Computed properties of Ga4SiGeS2 (I-4)

Ga4SiGeS2 was built from Ga2GeS (I-42d) by replacing 50% of the Ge by Si in an ordered pattern.

The geometry is from HSE06 (our DFT code, 420 eV cutoff) under symmetry constraints. Single-point runs followed with mBJ (VASP). Values from r2SCAN (our DFT code) and the machine-learned potential MACE-MPA-0 follow a separate relaxation.

Computing times, on virtual CPUs of a shared AMD EPYC server
Method | k-points | One run
HSE06 (our DFT code) | 4×4×4 | 52 s on 2 CPUs
r2SCAN (our DFT code) | 7×7×7 | 78 s on 1 CPU
mBJ (VASP) | 7×7×7 | not given
DD-PBE0 (our DFT code) | 4×4×4 | 43 s on 2 CPUs
MACE-MPA-0 | n/a | under 1 s on 1 CPU
One run is the wall time to compute the 8-atom cell from scratch, at fixed geometry with those k-points, plus any analysis of its bands, orbitals and charges, which differs between methods. One run of DD-PBE0 (our DFT code) leaves out the run for its permittivity. Semilocal runs correct the energies, forces and stresses of HSE06 (our DFT code) for a coarse k-mesh, and a single run's time leaves them out.

The formation energy's elemental references include the S8 molecule.

The crystal is tetragonal (I-4). Its primitive cell in extended XYZ format, in Å:
8
Lattice="-2.7883 2.7883 5.6607 2.7883 -2.7883 5.6607 2.7883 2.7883 -5.6607" pbc="T T T"
S 2.788 0 2.83
S 0 0 5.661
Ga 1.379 1.437 4.236
Ga 1.437 -1.379 7.086
Ga 1.409 1.351 -1.425
Ga 1.351 4.167 1.425
Si 0 2.788 2.83
Ge 0 0 0

Ga has 1 Ge at 2.42, 2 S at 2.45 and 1 Si at 2.39 Å.

Property | Method and value
Band gap (eV) | HSE06 gives 1.83, r2SCAN gives 1.53, mBJ gives 1.88
Formation energy (eV/atom) | HSE06 gives −0.342, r2SCAN gives −0.368, MACE-MPA-0 gives −0.269
Volume per atom (Å³) | HSE06 gives 22.00, r2SCAN gives 21.79, MACE-MPA-0 gives 22.26
Bulk modulus (GPa) | MACE-MPA-0 gives 60
Harmonic-mean electron mass (m_e) | r2SCAN gives 0.109, mBJ gives 0.147
Shear modulus (GPa) | MACE-MPA-0 gives 25
Debye temperature from elasticity (K) | MACE-MPA-0 gives 293

In HSE06 the gap is direct. Local-orbital vdW-DF2 in the program SIESTA disagrees on the band gap, giving 0.00 eV. LDA in the program Quantum ESPRESSO disagrees on the band gap, giving 0.81 eV.

At 0 K, HSE06 finds no imaginary vibration at the zone centre.